Tetragonal Ta2WRu9 from first principles

The starting structure is that of TaRu3 (Pm-3m), with 1/3 of the Ta replaced by W in one ordered arrangement.

PBEsol: plane-wave DFT (VASP), gave the structure
SevenNet-0: machine-learned potential, relaxed for itself

Computing times, on virtual CPUs of a shared server
Method | k-points | One run
PBEsol (VASP) | 8×8×3 | 4.1 min on 2 CPUs
SevenNet-0 | n/a | under 1 s on 1 CPU
One run is the wall time to compute the 12-atom cell from scratch, at fixed geometry with those k-points, plus any analysis of its bands, orbitals and charges, which differs between methods.

The density of states is a broadened average over interpolated bands, and can be 20% or more from the value at the Fermi level itself. The k-mesh alone can make changes of about 3% in the density of states, so its trend here is hardly resolved.

The crystal is tetragonal, P4/mmm (No. 123), with a = 3.839 Å, c = 11.552 Å. Its sites are Ru 2f (0, 1/2, 0), 2g (0, 0, 0.1685), 4i (0, 1/2, 0.3375), 1b (0, 0, 1/2); Ta 2h (1/2, 1/2, 0.1658); W 1d (1/2, 1/2, 1/2).

At 0 K, SevenNet-0 finds no imaginary vibration in a supercell of 48 atoms.

Property | Method and value
Formation energy (eV/atom) | PBEsol gives −0.131, SevenNet-0 gives −0.167
Volume per atom (Å³) | PBEsol gives 14.18, SevenNet-0 gives 14.87
Bulk modulus (GPa) | SevenNet-0 gives 283
Density of states within 0.4 eV of E_F (states/eV per atom) | PBEsol gives 1.01

It has no band gap in PBEsol, and the states at the Fermi level are mainly Ru d.